Relaxed structures: GaS

In GaS, one Ga atom in 16 was replaced by Cd, Sn or Hg. All runs used one cell of 32 atoms, in which the atoms and the lattice relaxed.

Cd substituting for Ga in GaS (P63/mmc), 1 in 16, spin-polarized, relaxed in r2SCAN+D3(BJ):
{"group": "P3m1", "cell": {"a": 7.227, "c": 15.265}, "sites": [["Cd", "1a", 0, 0, 0.1751], ["Ga", "1a", 0, 0, 0.3432], ["Ga", "1a", 0, 0, 0.6708], ["Ga", "1a", 0, 0, 0.8307], ["Ga", "3d", 0.002, 0.501, 0.3271], ["Ga", "3d", 0.0089, 0.5045, 0.1665], ["Ga", "3d", 0.5002, 0.0004, 0.8302], ["Ga", "3d", 0.5002, 0.0004, 0.6705], ["S", "1b", "1/3", "2/3", 0.6023], ["S", "1b", "1/3", "2/3", 0.8977], ["S", "1c", "2/3", "1/3", 0.1052], ["S", "1c", "2/3", "1/3", 0.3949], ["S", "3d", 0.1703, 0.3406, 0.4019], ["S", "3d", 0.1733, 0.3466, 0.0967], ["S", "3d", 0.3332, 0.1666, 0.6017], ["S", "3d", 0.3336, 0.1668, 0.8988]]}

Cd substituting for Ga in GaS (P63/mmc), 1 in 16, spin-polarized, relaxed in rVV10:
{"group": "P3m1", "cell": {"a": 7.378, "c": 15.192}, "sites": [["Cd", "1a", 0, 0, 0.1719], ["Ga", "1a", 0, 0, 0.3427], ["Ga", "1a", 0, 0, 0.6688], ["Ga", "1a", 0, 0, 0.8325], ["Ga", "3d", 0.0025, 0.5013, 0.3296], ["Ga", "3d", 0.0089, 0.5044, 0.1651], ["Ga", "3d", 0.5002, 0.0004, 0.8319], ["Ga", "3d", 0.5002, 0.0004, 0.6685], ["S", "1b", "1/3", "2/3", 0.5989], ["S", "1b", "1/3", "2/3", 0.9009], ["S", "1c", "2/3", "1/3", 0.1021], ["S", "1c", "2/3", "1/3", 0.3985], ["S", "3d", 0.1699, 0.3398, 0.4055], ["S", "3d", 0.1737, 0.3473, 0.0936], ["S", "3d", 0.3332, 0.1666, 0.5983], ["S", "3d", 0.3337, 0.1668, 0.9022]]}

Cd substituting for Ga in GaS (P63/mmc), 1 in 16, spin-polarized, relaxed in r2SCAN+D3(BJ)-ATM:
{"group": "P3m1", "cell": {"a": 7.234, "c": 15.379}, "sites": [["Cd", "1a", 0, 0, 0.1754], ["Ga", "1a", 0, 0, 0.3435], ["Ga", "1a", 0, 0, 0.6712], ["Ga", "1a", 0, 0, 0.83], ["Ga", "3d", 0.0015, 0.5007, 0.3265], ["Ga", "3d", 0.0086, 0.5043, 0.1672], ["Ga", "3d", 0.5002, 0.0003, 0.8295], ["Ga", "3d", 0.5002, 0.0004, 0.6709], ["S", "1b", "1/3", "2/3", 0.6031], ["S", "1b", "1/3", "2/3", 0.8967], ["S", "1c", "2/3", "1/3", 0.1061], ["S", "1c", "2/3", "1/3", 0.3942], ["S", "3d", 0.1703, 0.3407, 0.4007], ["S", "3d", 0.1734, 0.3468, 0.0981], ["S", "3d", 0.3331, 0.1666, 0.6026], ["S", "3d", 0.3336, 0.1668, 0.8977]]}

Sn substituting for Ga in GaS (P63/mmc), 1 in 16, relaxed in r2SCAN+D3(BJ):
{"group": "P3m1", "cell": {"a": 7.19, "c": 15.535}, "sites": [["Ga", "1a", 0, 0, 0.3465], ["Ga", "1a", 0, 0, 0.671], ["Ga", "1a", 0, 0, 0.8279], ["Ga", "3d", 0.5001, 0.0003, 0.671], ["Ga", "3d", 0.5002, 0.0005, 0.8277], ["Ga", "3d", 0.5006, 0.0012, 0.1707], ["Ga", "3d", 0.5008, 0.0016, 0.3275], ["S", "1b", "1/3", "2/3", 0.603], ["S", "1b", "1/3", "2/3", 0.8958], ["S", "1c", "2/3", "1/3", 0.1028], ["S", "1c", "2/3", "1/3", 0.3955], ["S", "3d", 0.1712, 0.3424, 0.4008], ["S", "3d", 0.1737, 0.3474, 0.097], ["S", "3d", 0.3331, 0.1666, 0.6025], ["S", "3d", 0.3333, 0.1667, 0.8962], ["Sn", "1a", 0, 0, 0.1772]]}

Sn substituting for Ga in GaS (P63/mmc), 1 in 16, relaxed in rVV10:
{"group": "P3m1", "cell": {"a": 7.375, "c": 15.49}, "sites": [["Ga", "1a", 0, 0, 0.3475], ["Ga", "1a", 0, 0, 0.6689], ["Ga", "1a", 0, 0, 0.8296], ["Ga", "3d", 0.0037, 0.5019, 0.3316], ["Ga", "3d", 0.0039, 0.502, 0.1699], ["Ga", "3d", 0.5006, 0.0013, 0.669], ["Ga", "3d", 0.5008, 0.0016, 0.8291], ["S", "1b", "1/3", "2/3", 0.6014], ["S", "1b", "1/3", "2/3", 0.8964], ["S", "1c", "2/3", "1/3", 0.103], ["S", "1c", "2/3", "1/3", 0.3974], ["S", "3d", 0.173, 0.346, 0.4062], ["S", "3d", 0.1794, 0.3588, 0.0919], ["S", "3d", 0.333, 0.1665, 0.5994], ["S", "3d", 0.3332, 0.1666, 0.8991], ["Sn", "1a", 0, 0, 0.1673]]}

Sn substituting for Ga in GaS (P63/mmc), 1 in 16, relaxed in r2SCAN+D3(BJ)-ATM:
{"group": "P3m1", "cell": {"a": 7.198, "c": 15.622}, "sites": [["Ga", "1a", 0, 0, 0.3463], ["Ga", "1a", 0, 0, 0.6714], ["Ga", "1a", 0, 0, 0.8275], ["Ga", "3d", 0.5001, 0.0003, 0.6714], ["Ga", "3d", 0.5002, 0.0004, 0.8273], ["Ga", "3d", 0.5008, 0.0015, 0.1711], ["Ga", "3d", 0.501, 0.002, 0.327], ["S", "1b", "1/3", "2/3", 0.6037], ["S", "1b", "1/3", "2/3", 0.8951], ["S", "1c", "2/3", "1/3", 0.1032], ["S", "1c", "2/3", "1/3", 0.3949], ["S", "3d", 0.1713, 0.3426, 0.3998], ["S", "3d", 0.1734, 0.3469, 0.0981], ["S", "3d", 0.3332, 0.1666, 0.6033], ["S", "3d", 0.3333, 0.1667, 0.8954], ["Sn", "1a", 0, 0, 0.1779]]}

Hg substituting for Ga in GaS (P63/mmc), 1 in 16, relaxed in r2SCAN+D3(BJ):
{"group": "P3m1", "cell": {"a": 7.22, "c": 15.226}, "sites": [["Ga", "1a", 0, 0, 0.3471], ["Ga", "1a", 0, 0, 0.6709], ["Ga", "1a", 0, 0, 0.8313], ["Ga", "3d", 0.0037, 0.5018, 0.3255], ["Ga", "3d", 0.0113, 0.5057, 0.164], ["Ga", "3d", 0.5002, 0.0003, 0.6706], ["Ga", "3d", 0.5002, 0.0004, 0.8307], ["Hg", "1a", 0, 0, 0.1855], ["S", "1b", "1/3", "2/3", 0.6022], ["S", "1b", "1/3", "2/3", 0.8985], ["S", "1c", "2/3", "1/3", 0.1048], ["S", "1c", "2/3", "1/3", 0.3925], ["S", "3d", 0.1713, 0.3426, 0.4026], ["S", "3d", 0.1714, 0.3427, 0.0948], ["S", "3d", 0.3332, 0.1666, 0.6015], ["S", "3d", 0.3336, 0.1668, 0.8994]]}

Hg substituting for Ga in GaS (P63/mmc), 1 in 16, relaxed in rVV10:
{"group": "P3m1", "cell": {"a": 7.372, "c": 15.186}, "sites": [["Ga", "1a", 0, 0, 0.3494], ["Ga", "1a", 0, 0, 0.6691], ["Ga", "1a", 0, 0, 0.8329], ["Ga", "3d", 0.0031, 0.5015, 0.3273], ["Ga", "3d", 0.0112, 0.5056, 0.1621], ["Ga", "3d", 0.5002, 0.0003, 0.8323], ["Ga", "3d", 0.5002, 0.0003, 0.6687], ["Hg", "1a", 0, 0, 0.1841], ["S", "1b", "1/3", "2/3", 0.5991], ["S", "1b", "1/3", "2/3", 0.9014], ["S", "1c", "2/3", "1/3", 0.1014], ["S", "1c", "2/3", "1/3", 0.396], ["S", "3d", 0.1713, 0.3426, 0.4061], ["S", "3d", 0.1717, 0.3434, 0.0917], ["S", "3d", 0.3332, 0.1666, 0.5984], ["S", "3d", 0.3337, 0.1668, 0.9024]]}

Hg substituting for Ga in GaS (P63/mmc), 1 in 16, relaxed in r2SCAN+D3(BJ)-ATM:
{"group": "P3m1", "cell": {"a": 7.229, "c": 15.31}, "sites": [["Ga", "1a", 0, 0, 0.3465], ["Ga", "1a", 0, 0, 0.6712], ["Ga", "1a", 0, 0, 0.8309], ["Ga", "3d", 0.0036, 0.5018, 0.3252], ["Ga", "3d", 0.0113, 0.5056, 0.1644], ["Ga", "3d", 0.5001, 0.0003, 0.671], ["Ga", "3d", 0.5002, 0.0003, 0.8303], ["Hg", "1a", 0, 0, 0.1856], ["S", "1b", "1/3", "2/3", 0.603], ["S", "1b", "1/3", "2/3", 0.8978], ["S", "1c", "2/3", "1/3", 0.1057], ["S", "1c", "2/3", "1/3", 0.3917], ["S", "3d", 0.1713, 0.3425, 0.4017], ["S", "3d", 0.1715, 0.3429, 0.0956], ["S", "3d", 0.3332, 0.1666, 0.6023], ["S", "3d", 0.3336, 0.1668, 0.8987]]}
